Relaxed structures: CaZrV2O8

In CaZrV2O8, every Zr atom was replaced by Ti or Hf. Each began in the structure of CaZrV2O8, and the atoms and the lattice relaxed within its symmetry.

CaZrV2O8 (I-4m2), relaxed in r2SCAN+D3(BJ):
{"group": "I-4m2", "cell": {"a": 6.987, "c": 6.132}, "sites": [["Ca", "2a", 0, 0, 0], ["O", "8i", 0, 0.1967, 0.6652], ["O", "8i", 0, 0.3214, 0.0613], ["V", "2b", 0, 0, 0.5], ["V", "2c", 0, 0.5, 0.25], ["Zr", "2d", 0, 0.5, 0.75]]}

CaTiV2O8 (I-4m2), relaxed in PBEsol:
{"group": "I-4m2", "cell": {"a": 6.852, "c": 5.986}, "sites": [["Ca", "2a", 0, 0, 0], ["O", "8i", 0, 0.2048, 0.6645], ["O", "8i", 0, 0.3223, 0.0516], ["Ti", "2d", 0, 0.5, 0.75], ["V", "2b", 0, 0, 0.5], ["V", "2c", 0, 0.5, 0.25]]}

CaTiV2O8 (I-4m2), relaxed in r2SCAN+D3(BJ):
{"group": "I-4m2", "cell": {"a": 6.842, "c": 6.006}, "sites": [["Ca", "2a", 0, 0, 0], ["O", "8i", 0, 0.2044, 0.6644], ["O", "8i", 0, 0.3223, 0.0528], ["Ti", "2d", 0, 0.5, 0.75], ["V", "2b", 0, 0, 0.5], ["V", "2c", 0, 0.5, 0.25]]}

CaHfV2O8 (I-4m2), relaxed in PBEsol:
{"group": "I-4m2", "cell": {"a": 6.974, "c": 6.097}, "sites": [["Ca", "2a", 0, 0, 0], ["Hf", "2d", 0, 0.5, 0.75], ["O", "8i", 0, 0.1983, 0.665], ["O", "8i", 0, 0.3214, 0.0592], ["V", "2b", 0, 0, 0.5], ["V", "2c", 0, 0.5, 0.25]]}

CaHfV2O8 (I-4m2), relaxed in r2SCAN+D3(BJ):
{"group": "I-4m2", "cell": {"a": 6.963, "c": 6.117}, "sites": [["Ca", "2a", 0, 0, 0], ["Hf", "2d", 0, 0.5, 0.75], ["O", "8i", 0, 0.198, 0.6648], ["O", "8i", 0, 0.3214, 0.0601], ["V", "2b", 0, 0, 0.5], ["V", "2c", 0, 0.5, 0.25]]}

CaTiV2O8 (I-4m2), held on the lattice of CaZrV2O8, relaxed in r2SCAN:
{"group": "I-4m2", "cell": {"a": 7.011, "c": 6.144}, "sites": [["Ca", "2a", 0, 0, 0], ["O", "8i", 0, 0.2009, 0.6634], ["O", "8i", 0, 0.326, 0.0535], ["Ti", "2d", 0, 0.5, 0.75], ["V", "2b", 0, 0, 0.5], ["V", "2c", 0, 0.5, 0.25]]}

CaTiV2O8 (I-4m2), held on the lattice of CaZrV2O8, relaxed in PBEsol:
{"group": "I-4m2", "cell": {"a": 6.996, "c": 6.107}, "sites": [["Ca", "2a", 0, 0, 0], ["O", "8i", 0, 0.2018, 0.6636], ["O", "8i", 0, 0.3256, 0.0521], ["Ti", "2d", 0, 0.5, 0.75], ["V", "2b", 0, 0, 0.5], ["V", "2c", 0, 0.5, 0.25]]}

CaTiV2O8 (I-4m2), held on the lattice of CaZrV2O8, relaxed in r2SCAN+D3(BJ):
{"group": "I-4m2", "cell": {"a": 6.987, "c": 6.132}, "sites": [["Ca", "2a", 0, 0, 0], ["O", "8i", 0, 0.2014, 0.6635], ["O", "8i", 0, 0.3255, 0.0535], ["Ti", "2d", 0, 0.5, 0.75], ["V", "2b", 0, 0, 0.5], ["V", "2c", 0, 0.5, 0.25]]}
